Relaxed structures: WRhPt14

One point defect at a time was put into WRhPt14: Pt vacancy (site 4 of 5); W-on-Pt antisite (site 4 of 5); Rh-on-Pt antisite (site 5 of 5). The perfect cell has 32 atoms. Its lattice was held, and the atoms relaxed.

WRhPt14 (P4/mmm), relaxed in r2SCAN:
{"group": "P4/mmm", "cell": {"a": 5.578, "c": 7.811}, "sites": [["Pt", "1b", 0, 0, 0.5], ["Pt", "1d", 0.5, 0.5, 0.5], ["Pt", "2e", 0, 0.5, 0.5], ["Pt", "2f", 0, 0.5, 0], ["Pt", "8r", 0.248, 0.248, 0.2423], ["Rh", "1c", 0.5, 0.5, 0], ["W", "1a", 0, 0, 0]]}

WRhPt14 (P4/mmm), relaxed in PBEsol:
{"group": "P4/mmm", "cell": {"a": 5.545, "c": 7.774}, "sites": [["Pt", "1b", 0, 0, 0.5], ["Pt", "1d", 0.5, 0.5, 0.5], ["Pt", "2e", 0, 0.5, 0.5], ["Pt", "2f", 0, 0.5, 0], ["Pt", "8r", 0.2483, 0.2483, 0.2432], ["Rh", "1c", 0.5, 0.5, 0], ["W", "1a", 0, 0, 0]]}

A neutral Pt vacancy (site 4 of 5) in WRhPt14 (P4/mmm), 32-atom cell, relaxed in r2SCAN:
{"group": "Fmmm", "cell": {"a": 11.156, "b": 11.156, "c": 15.621}, "sites": [["Pt", "4b", 0, 0, 0.5], ["Pt", "8c", 0, 0.25, 0.25], ["Pt", "8d", 0.25, 0, 0.25], ["Pt", "8e", 0.25, 0.25, 0], ["Pt", "8f", 0.25, 0.25, 0.25], ["Pt", "8i", 0, 0, 0.2496], ["Pt", "32p", 0.122, 0.1199, 0.1167], ["Pt", "32p", 0.1269, 0.1253, 0.3787], ["Rh", "8h", 0, 0.2448, 0], ["W", "8g", 0.2477, 0, 0]]}

A neutral Pt vacancy (site 4 of 5) in WRhPt14 (P4/mmm), 32-atom cell, relaxed in PBEsol:
{"group": "Fmmm", "cell": {"a": 11.091, "b": 11.091, "c": 15.548}, "sites": [["Pt", "4b", 0, 0, 0.5], ["Pt", "8c", 0, 0.25, 0.25], ["Pt", "8d", 0.25, 0, 0.25], ["Pt", "8e", 0.25, 0.25, 0], ["Pt", "8f", 0.25, 0.25, 0.25], ["Pt", "8i", 0, 0, 0.2494], ["Pt", "32p", 0.122, 0.1204, 0.1174], ["Pt", "32p", 0.1268, 0.1253, 0.3782], ["Rh", "8h", 0, 0.246, 0], ["W", "8g", 0.2477, 0, 0]]}

A neutral W-on-Pt antisite (site 4 of 5) in WRhPt14 (P4/mmm), 32-atom cell, relaxed in r2SCAN:
{"group": "Fmmm", "cell": {"a": 11.156, "b": 11.156, "c": 15.621}, "sites": [["Pt", "4b", 0, 0, 0.5], ["Pt", "8c", 0, 0.25, 0.25], ["Pt", "8d", 0.25, 0, 0.25], ["Pt", "8e", 0.25, 0.25, 0], ["Pt", "8f", 0.25, 0.25, 0.25], ["Pt", "8i", 0, 0, 0.2523], ["Pt", "32p", 0.1242, 0.1225, 0.1207], ["Pt", "32p", 0.1262, 0.1249, 0.3795], ["Rh", "8h", 0, 0.2413, 0], ["W", "4a", 0, 0, 0], ["W", "8g", 0.2499, 0, 0]]}

A neutral W-on-Pt antisite (site 4 of 5) in WRhPt14 (P4/mmm), 32-atom cell, relaxed in PBEsol:
{"group": "Fmmm", "cell": {"a": 11.091, "b": 11.091, "c": 15.548}, "sites": [["Pt", "4b", 0, 0, 0.5], ["Pt", "8c", 0, 0.25, 0.25], ["Pt", "8d", 0.25, 0, 0.25], ["Pt", "8e", 0.25, 0.25, 0], ["Pt", "8f", 0.25, 0.25, 0.25], ["Pt", "8i", 0, 0, 0.252], ["Pt", "32p", 0.1242, 0.1227, 0.1211], ["Pt", "32p", 0.126, 0.1249, 0.379], ["Rh", "8h", 0, 0.2424, 0], ["W", "4a", 0, 0, 0], ["W", "8g", 0.2499, 0, 0.5]]}

A neutral Rh-on-Pt antisite (site 5 of 5) in WRhPt14 (P4/mmm), 32-atom cell, relaxed in r2SCAN:
32
Lattice="-5.5778 5.5778 0 -5.5778 -5.5778 0 5.5778 0 7.8107" pbc="T T T"
W -5.55 -5.55 0.025
Pt -5.571 -2.799 0.006
Rh -2.799 -2.799 0.01
Pt -8.377 0.007 0.006
W -5.569 0.009 0.002
Pt -2.799 -0.003 0.007
Pt -5.581 2.779 0.007
Rh -2.788 2.789 0.005
Rh -4.205 -4.205 1.862
Pt -6.959 -1.382 1.89
Pt -4.194 -1.406 1.894
Pt -1.381 -1.381 1.891
Pt -6.983 1.383 1.894
Pt -4.195 1.383 1.903
Pt -1.372 1.385 1.895
Pt -4.192 4.206 1.895
Pt -2.797 -5.566 3.895
Pt -5.566 -2.797 3.895
Pt -2.79 -2.79 3.9
Pt -0.002 -2.787 3.903
Pt -5.583 -0.005 3.9
Pt -2.787 -0.002 3.903
Pt 0.01 0.01 3.893
Pt -2.784 2.794 3.904
Pt -1.386 -4.199 5.919
Pt -4.199 -1.386 5.919
Pt -1.383 -1.383 5.923
Pt 1.385 -1.383 5.915
Pt -4.198 1.38 5.909
Pt -1.383 1.385 5.915
Pt 1.385 1.385 5.916
Pt -1.385 4.193 5.925

A neutral Rh-on-Pt antisite (site 5 of 5) in WRhPt14 (P4/mmm), 32-atom cell, relaxed in PBEsol:
32
Lattice="-5.5454 5.5454 0 -5.5454 -5.5454 0 5.5454 0 7.774" pbc="T T T"
W -5.524 -5.524 0.021
Pt -5.538 -2.78 0.007
Rh -2.782 -2.782 0.009
Pt -8.326 0.007 0.007
W -5.54 0.005 0.002
Pt -2.778 -0.002 0.007
Pt -5.548 2.767 0.007
Rh -2.772 2.774 0.005
Rh -4.178 -4.178 1.865
Pt -6.921 -1.375 1.89
Pt -4.169 -1.397 1.891
Pt -1.375 -1.375 1.89
Pt -6.943 1.377 1.891
Pt -4.169 1.376 1.898
Pt -1.365 1.379 1.893
Pt -4.167 4.181 1.893
Pt -2.781 -5.535 3.878
Pt -5.535 -2.781 3.878
Pt -2.776 -2.776 3.881
Pt -0.002 -2.771 3.885
Pt -5.55 -0.004 3.882
Pt -2.771 -0.002 3.885
Pt 0.01 0.01 3.875
Pt -2.769 2.776 3.885
Pt -1.378 -4.171 5.884
Pt -4.171 -1.378 5.884
Pt -1.377 -1.377 5.886
Pt 1.378 -1.376 5.881
Pt -4.171 1.374 5.876
Pt -1.376 1.378 5.881
Pt 1.378 1.378 5.883
Pt -1.378 4.167 5.887
